Ga3Sb3Te4Se2 (P-1)

Ga3Sb3Te4Se2 was derived from GaBiTe2 (R-3m) by replacing 33.3% of the Te by Se in an ordered pattern, then replacing Bi by Sb.

Structure relaxed by PBEsol in our DFT code. Relaxed separately: the machine-learned potential PET-OMAD-S and r2SCAN (our DFT code).

Computing times, on virtual CPUs of a shared AMD EPYC server
Method | k-points | One run
PBEsol (our DFT code) | 5×5×5 | 94 s on 2 CPUs
r2SCAN (our DFT code) | 5×5×5 | 70 s on 2 CPUs
HSE06 (our DFT code) | 5×5×5 | 92 s on 12 CPUs
Hartree-Fock (VASP) | 3×3×3 | not given
PET-OMAD-S | n/a | under 1 s on 1 CPU
One run is the wall time to compute the 12-atom cell from scratch, at fixed geometry with those k-points, plus any analysis of its bands, orbitals and charges, which differs between methods.

The crystal is triclinic (P-1). Its primitive cell in POSCAR format:
Ga3Sb3Te4Se2
1.0
2.1241 -1.2254 -6.9021
-0.015 -7.3445 -0.0059
-6.3338 3.6593 0.0148
Ga Te Se Sb
3 4 2 3
Direct
0.5 0 0.5
0.5022 0.3503 0.2034
0.4978 0.6497 0.7966
0.2612 0.0115 0.7589
0.2611 0.6654 0.0882
0.7389 0.3346 0.9118
0.7388 0.9885 0.2411
0.2496 0.3237 0.4111
0.7504 0.6763 0.5889
0 0 0
0.9998 0.3375 0.6605
0.0002 0.6625 0.3395

At 0 K, PBEsol finds a vibration that is very soft or unstable.

Property | PBEsol | PET-OMAD-S | r2SCAN
Formation energy (eV/atom) | −0.170 | −0.171 | −0.146
Volume per atom (Å³) | 26.77 | 26.58 | 27.99
Bulk modulus (GPa) | n/a | 46 | 37
Shear modulus (GPa) | n/a | 22 | 28
Debye temperature from elasticity (K) | n/a | 203 | 232
Highest TO phonon at Γ (cm⁻¹) | 144 | 149 | 143

It has no band gap in PBEsol. Hartree-Fock typically makes a semiconductor's gap 5.9 eV too wide. Hartree-Fock in the program VASP disagrees on the band gap, giving 2.80 eV. Hartree-Fock in our DFT code has no result, as its relaxation didn't settle in 14 steps.